Relaxed structures: ZrMo2

In ZrMo2, every Zr atom was replaced by Ti or Hf. Each began in the structure of ZrMo2, and the atoms and the lattice relaxed within its symmetry.

TiMo2 (Fd-3m), relaxed in LAK (VASP):
{"group": "Fd-3m", "origin": 2, "cell": {"a": 7.488}, "sites": [["Mo", "16d", 0, 0, 0.5], ["Ti", "8a", 0.125, 0.125, 0.125]]}

TiMo2 (Fd-3m), held on the lattice of ZrMo2, relaxed in r2SCAN (VASP):
{"group": "Fd-3m", "origin": 2, "cell": {"a": 7.6}, "sites": [["Mo", "16d", 0, 0, 0.5], ["Ti", "8a", 0.125, 0.125, 0.125]]}

TiMo2 (Fd-3m), held on the lattice of ZrMo2, relaxed in PBEsol (VASP):
{"group": "Fd-3m", "origin": 2, "cell": {"a": 7.535}, "sites": [["Mo", "16d", 0, 0, 0.5], ["Ti", "8a", 0.125, 0.125, 0.125]]}
